Relaxed structures: Sr2Co2O5

The amount of N in Sr2Co2O5 was varied, by putting it in place of one O atom (site 2 of 2) in cells of 36, 18 and 9 atoms. In each cell the atoms and the lattice relaxed.

Sr2Co2O5 (P4/mmm), spin-polarized, relaxed in PBEsol (VASP):
{"group": "P4/mmm", "cell": {"a": 5.428, "c": 3.647}, "sites": [["Co", "1b", 0, 0, 0.5], ["Co", "1d", 0.5, 0.5, 0.5], ["O", "1a", 0, 0, 0], ["O", "4k", 0.2639, 0.2639, 0.5], ["Sr", "2f", 0, 0.5, 0]]}

Sr2Co2O5 (P4/mmm), spin-polarized, relaxed in LAK (VASP):
{"group": "P4/mmm", "cell": {"a": 5.631, "c": 3.66}, "sites": [["Co", "1b", 0, 0, 0.5], ["Co", "1d", 0.5, 0.5, 0.5], ["O", "1a", 0, 0, 0], ["O", "4k", 0.2696, 0.2696, 0.5], ["Sr", "2f", 0, 0.5, 0]]}

N substituting for O (site 2 of 2) in Sr2Co2O5 (P4/mmm), 5% N, spin-polarized, relaxed in PBEsol (VASP):
{"group": "I4/mmm", "cell": {"a": 7.69, "c": 14.59}, "sites": [["Co", "4e", 0, 0, 0.1216], ["Co", "4e", 0, 0, 0.3755], ["Co", "8g", 0, 0.5, 0.1245], ["N", "2a", 0, 0, 0], ["O", "2b", 0, 0, 0.5], ["O", "4e", 0, 0, 0.2504], ["O", "16n", 0, 0.2641, 0.3755], ["O", "16n", 0, 0.2647, 0.1249], ["Sr", "8f", 0.25, 0.25, 0.25], ["Sr", "8h", 0.2488, 0.2488, 0.5]]}

N substituting for O (site 2 of 2) in Sr2Co2O5 (P4/mmm), 10% N, spin-polarized, relaxed in PBEsol (VASP):
{"group": "I4/mmm", "cell": {"a": 7.672, "c": 7.32}, "sites": [["Co", "4d", 0, 0.5, 0.25], ["Co", "4e", 0, 0, 0.2406], ["N", "2a", 0, 0, 0], ["O", "2b", 0, 0, 0.5], ["O", "16n", 0, 0.2641, 0.248], ["Sr", "8h", 0.2447, 0.2447, 0.5]]}

N substituting for O (site 2 of 2) in Sr2Co2O5 (P4/mmm), 20% N, spin-polarized, relaxed in PBEsol (VASP):
9
Lattice="0 0 3.5015 5.5411 0 0 0 5.5411 0" pbc="T T T"
N 0 0 0
Sr 2.771 0 0
Sr 0 2.771 0
Co 0 0 1.751
O 1.484 1.484 1.751
O 4.058 1.484 1.751
Co 2.771 2.771 1.751
O 1.484 4.058 1.751
O 4.058 4.058 1.751

N substituting for O (site 2 of 2) in Sr2Co2O5 (P4/mmm), 20% N, spin-polarized, relaxed in LAK (VASP) (doubtful):
9
Lattice="0 0 3.6597 5.6255 0 0 0 5.6255 0" pbc="T T T"
N 0 0 0
Sr 2.813 0 0
Sr 0 2.813 0
Co 0 0 1.83
O 1.519 1.519 1.83
O 4.107 1.519 1.83
Co 2.813 2.813 1.83
O 1.519 4.107 1.83
O 4.107 4.107 1.83
